Li2HgGeS3Se (Cc)

Li2HgGeS3Se was built from Cu2HgGeS3Se (Cm) by replacing Cu by Li, then rearranging the Li and Hg atoms into a pattern of space group Cc.

We optimised the atoms and lattice with plane-wave HSE06 in VASP, keeping the symmetry. For comparison we relaxed it with r2SCAN (VASP).

Computing times, on virtual CPUs of a shared Intel Xeon server
Method | k-points | One run
HSE06 (VASP) | 3×3×2 | 5 min on 16 CPUs
r2SCAN (VASP) | 4×4×3 | 6.2 min on 2 CPUs
r2SCAN-L (VASP) | 4×4×3 | 16 min on 2 CPUs
revM06 (VASP) | 2×2×2 | 3 min on 8 CPUs
One run is the wall time to compute the 16-atom cell from scratch, at fixed geometry with those k-points, plus any analysis of its bands, orbitals and charges, which differs between methods. Semilocal runs correct the energies, forces and stresses of HSE06 (VASP) for a coarse k-mesh, and a single run's time leaves them out.

Spin-orbit coupling is left out of the properties listed below, though the crystal holds Hg. The formation energy's elemental references include the S8 molecule. The HSE06 k-mesh is coarse, which can put its gap about 0.05 eV off.

Property | Method and value
Band gap (eV) | HSE06 gives 2.45, r2SCAN gives 1.84
Formation energy (eV/atom) | HSE06 gives −0.794, r2SCAN gives −0.829
Volume per atom (Å³) | HSE06 gives 22.45, r2SCAN gives 22.42

In HSE06 the gap is direct in this ordered cell; the valence edge is mainly S p and Se p; the conduction edge is mainly Hg s and S s. revM06 typically makes a semiconductor's gap 1.3 eV too wide. The hybrid revM06 in the program VASP disagrees on the band gap, giving 4.05 eV.

At 0 K, the machine-learned potential SevenNet-0 finds no imaginary vibration in a supercell of 64 atoms. In HSE06 another ordering, of space group Cm, lies 8 meV/atom lower.

The crystal is monoclinic (Cc). Its primitive cell in extended XYZ format, in Å:
16
Lattice="-0.0594 -4.0514 -5.4573 -0.0594 4.0514 -5.4573 8.1224 0 -0.0044" pbc="T T T"
S 4.111 0.122 -6.996
S 0.109 -0.122 -1.537
S 1.95 -1.896 -4.008
S 6.025 2.259 -4.075
S 1.963 1.792 -4.073
S 6.011 -2.155 -4.011
Li 4 1.905 -5.319
Li 8.061 2.147 -5.321
Li 2.001 -0.113 -8.307
Li 6.122 0.113 -2.852
Hg 8.04 -2.053 -5.642
Hg 3.978 -1.999 -5.639
Ge 5.938 -0.019 -8.269
Ge 1.936 0.019 -2.809
Se 7.895 0.183 -6.959
Se 3.893 -0.183 -1.5